Y4Ga3AlN8 (Pm)

Y4Ga3AlN8 was modelled from In4Ga3AlN8 (Pm; itself made from GaN by substitution) by replacing In by Y.

How was it computed?
The geometry is from PBE (VASP, 520 eV cutoff) under symmetry constraints. Single-point runs followed with the hybrid HSE06 (VASP). Values from the machine-learned potential PET-MAD-S 1.6+D3(BJ) follow a separate relaxation.

Computing times, on virtual CPUs of a shared server
Method | k-points | One run
PBE (VASP) | 5×8×2 | 5.4 min on 2 CPUs
LAK (VASP) | 5×8×2 | 15 min on 2 CPUs
HSE06 (VASP) | 3×4×1 | 13 min on 6 CPUs
PET-MAD-S 1.6+D3(BJ) | n/a | under 1 s on 1 CPU
One run is the wall time to compute the 16-atom cell from scratch, at fixed geometry with those k-points, plus any analysis of its bands, orbitals and charges, which differs between methods.

The HSE06 k-mesh misses a band edge, which was reached by a step of 0.09 eV along the PBE bands.

What does the calculation predict?
Method | Band gap (eV) | Formation energy (eV/atom) | Volume per atom (Å³) | Bulk modulus (GPa)
PBE | 1.00 | −0.961 | 15.14 | n/a
HSE06 | 2.11 | n/a | n/a | n/a
PET-MAD-S 1.6+D3(BJ) | n/a | −1.214 | 14.70 | 118

In PBE the gap is indirect; the valence edge is mainly N p.

What is known of its stability?
At 0 K, PET-MAD-S 1.6+D3(BJ) finds no imaginary vibration in a supercell of 32 atoms.

Where are the atoms?
The crystal is monoclinic (Pm). Its primitive cell in POSCAR format:
Y4Ga3AlN8
1.0
0.0731 0 -6.5019
0 -3.5035 0
-10.6357 0 0.1438
N Al Ga Y
8 1 3 4
Direct
0.1874 0.5 0.4343
0.3682 0 0.1811
0.2496 0.5 0.9602
0.3408 0 0.675
0.6296 0 0.4386
0.8005 0.5 0.2082
0.6555 0 0.9611
0.842 0.5 0.6841
0.3607 0 0.0022
0.3335 0 0.4892
0.6389 0 0.2558
0.7409 0.5 0.03
0.1752 0.5 0.2186
0.1742 0.5 0.7457
0.8364 0.5 0.474
0.6665 0 0.7419